Relaxed structures: In2AlP3

In In2AlP3, every In atom was replaced by Ga or Sb. Each began in the structure of In2AlP3, and the atoms and the lattice relaxed within its symmetry.

In2AlP3 (P-3m1), relaxed in LDA (CP2K):
{"group": "P-3m1", "cell": {"a": 3.746, "c": 9.162}, "sites": [["Al", "1a", 0, 0, 0], ["In", "2d", "1/3", "2/3", 0.6743], ["P", "1b", 0, 0, 0.5], ["P", "2d", "1/3", "2/3", 0.1443]]}

Ga2AlP3 (P-3m1), relaxed in PBE (VASP):
{"group": "P-3m1", "cell": {"a": 3.638, "c": 8.864}, "sites": [["Al", "1a", 0, 0, 0], ["Ga", "2d", "1/3", "2/3", 0.6672], ["P", "1b", 0, 0, 0.5], ["P", "2d", "1/3", "2/3", 0.1606]]}

Ga2AlP3 (P-3m1), relaxed in LDA (CP2K):
{"group": "P-3m1", "cell": {"a": 3.577, "c": 8.72}, "sites": [["Al", "1a", 0, 0, 0], ["Ga", "2d", "1/3", "2/3", 0.667], ["P", "1b", 0, 0, 0.5], ["P", "2d", "1/3", "2/3", 0.1624]]}

Sb2AlP3 (P-3m1), unstable to distortion according to a learned potential, relaxed in LDA (CP2K):
{"group": "P-3m1", "cell": {"a": 3.807, "c": 9.292}, "sites": [["Al", "1a", 0, 0, 0], ["P", "1b", 0, 0, 0.5], ["P", "2d", "1/3", "2/3", 0.1413], ["Sb", "2d", "1/3", "2/3", 0.6756]]}

Ga2AlP3 (P-3m1), held on the lattice of In2AlP3, relaxed in PBE (VASP):
{"group": "P-3m1", "cell": {"a": 3.81, "c": 9.327}, "sites": [["Al", "1a", 0, 0, 0], ["Ga", "2d", "1/3", "2/3", 0.6646], ["P", "1b", 0, 0, 0.5], ["P", "2d", "1/3", "2/3", 0.1558]]}

Ga2AlP3 (P-3m1), held on the lattice of In2AlP3, relaxed in LDA (CP2K):
{"group": "P-3m1", "cell": {"a": 3.746, "c": 9.162}, "sites": [["Al", "1a", 0, 0, 0], ["Ga", "2d", "1/3", "2/3", 0.6648], ["P", "1b", 0, 0, 0.5], ["P", "2d", "1/3", "2/3", 0.1594]]}
